Monoclinic SnSi4O9 from first principles

This crystal was derived from PbGe4O9 (C2) by replacing Ge by Si, then replacing Pb by Sn.

Structure relaxed by r2SCAN in our DFT code. Also run on that structure: G0W0@PBEsol (VASP). Relaxed separately: PBEsol (our DFT code).

Computing times, on virtual CPUs of a shared AMD EPYC server
Method | k-points | One run
r2SCAN (our DFT code) | 5×5×6 | 84 s on 1 CPU
PBEsol (our DFT code) | 5×5×6 | 54 s on 1 CPU
mBJ (VASP) | 5×5×6 | not given
mTASK (VASP) | 5×5×6 | not given
HSE06 (our DFT code) | 3×3×4 | 73 s on 1 CPU
DSH (our DFT code) | 3×3×4 | 93 s on 1 CPU
G0W0@PBEsol (VASP) | 3×3×4 | not given
evGW@r2SCAN (VASP) | 2×2×3 | not given
G0W0+BSE (VASP) | 4×4×6 | not given
One run is the wall time to compute the 14-atom cell from scratch, at fixed geometry with those k-points, plus any analysis of its bands, orbitals and charges, which differs between methods. One run of DSH (our DFT code) leaves out the run for its permittivity. The time of a method with +BSE in its name includes its semilocal bands and screening, but not the run whose gap it borrows.

The G0W0@PBEsol gap is rough, as its basis and k-mesh aren't fully converged.

The crystal is monoclinic (C2). Its primitive cell in POSCAR format:
SnSi4O9
1.0
3.5395 -5.5547 0.0505
3.5395 5.5547 0.0505
-1.8293 0 3.9458
O Si Sn
9 4 1
Direct
0.745 0.255 0
0.3008 0.9265 0.8437
0.0735 0.6992 0.1563
0.5377 0.6952 0.846
0.3048 0.4623 0.154
0.7634 0.6031 0.4732
0.3969 0.2366 0.5268
0.5268 0.9137 0.3855
0.0863 0.4732 0.6145
0.3123 0.6877 0
0.4941 0.5059 0.5
0.9246 0.5038 0.3146
0.4962 0.0754 0.6854
0.0189 0.9811 0

Property | Method and value
Band gap (eV) | r2SCAN gives 3.75, G0W0@PBEsol gives 5.29, PBEsol gives 3.39
Formation energy (eV/atom) | r2SCAN gives −2.677, PBEsol gives −2.559
Volume per atom (Å³) | r2SCAN gives 11.16, PBEsol gives 11.12
Mean static permittivity | r2SCAN gives 14.5, PBEsol gives 15.3
Bulk modulus (GPa) | PBEsol gives 125
Harmonic-mean hole mass (m_e) | PBEsol gives 2.83

In r2SCAN the valence edge is mainly O p and Sn s; the conduction edge is mainly Sn p. evGW@r2SCAN tends to overestimate gaps. The self-consistent evGW@r2SCAN in the program VASP gives a band gap of 6.15 eV. Excitons were added by the Bethe-Salpeter equation (G0W0+BSE, in VASP), on PBEsol bands moved rigidly to the gap of G0W0@PBEsol. In tests, such excitons' binding energies lay up to 35% above those of published calculations. The ions are held still. In a polar crystal their screening weakens the real binding, at times severalfold if it is well under 1 eV. The equation's k-mesh and limited bands can put its refractive index 5% off, or 10% near the absorption edge. Too narrow a borrowed gap puts the excitons too low by as much, and an index too high. In G0W0+BSE, the lowest direct exciton's binding energy is 0.76 eV, the lowest bright exciton's energy is 4.56 eV and the mean refractive index at 589 nm is 1.91. The binding energy counts from the smallest direct gap, and that exciton is bright.

At 0 K, r2SCAN finds no imaginary vibration at the zone centre.